Ir5NiSe8 (F-43m)

Ir5NiSe8 was modelled from Co5NiSe8 (F-43m) by replacing Co by Ir.

Method
The geometry is from r2SCAN (VASP, 450 eV cutoff) under symmetry constraints. Values from PBEsol (VASP) and the machine-learned potential MACE-MPA-0 follow a separate relaxation.

Computing times, on virtual CPUs of a shared Intel Xeon server
Method | k-points | One run
r2SCAN (VASP) | 6×6×6 | not given
r2SCAN (GPAW) | 6×6×6 | 7.5 min on 8 CPUs
PBEsol (VASP) | 6×6×6 | not given
mBEEF (VASP) | 6×6×6 | not given
MACE-MPA-0 | n/a | under 1 s on 1 CPU
PBEsol+DMFT (w2dynamics) | 6×6×6 | not given
One run is the wall time to compute the 14-atom cell from scratch, at fixed geometry with those k-points, plus any analysis of its bands, orbitals and charges, which differs between methods. DMFT's k-points and times are for primitive cells, which can have fewer atoms, and one run covers its bands and all the iterations of its loop.

The properties listed below are for a state with no moment on Ni. The density of states is a broadened average over interpolated bands, and can be 20% or more from the value at the Fermi level itself.

Structure
Cubic, F-43m (No. 216), with a = 10.279 Å
Ir 4c (1/4, 1/4, 1/4), 16e (0.1274, 0.1274, 0.6274)
Ni 4a (0, 0, 0)
Se 16e (0.1159, 0.1159, 0.3841), 16e (0.1307, 0.1307, 0.8693)

Properties
Property | Method and value
Formation energy (eV/atom) | r2SCAN gives −0.273, PBEsol gives −0.201, MACE-MPA-0 gives −0.237
Volume per atom (Å³) | r2SCAN gives 19.40, PBEsol gives 19.02, MACE-MPA-0 gives 19.99
Bulk modulus (GPa) | MACE-MPA-0 gives 116
Density of states within 0.4 eV of E_F (states/eV per atom) | r2SCAN gives 0.52, PBEsol gives 0.51

It has no band gap in r2SCAN. Dynamical mean-field theory (PBEsol+DMFT in w2dynamics; U = 8.5 eV and J = 0.93 eV on Ni d; a static U of 3 eV on Se p) describes the paramagnet at 600 K. Such results depend on U and J, and some true Mott insulators stay metals. The paramagnet is a Fermi liquid. It has a mass enhancement of 1.1 and no large unscreened d moment.

Stability
At 0 K, MACE-MPA-0 finds no imaginary vibration at the zone centre.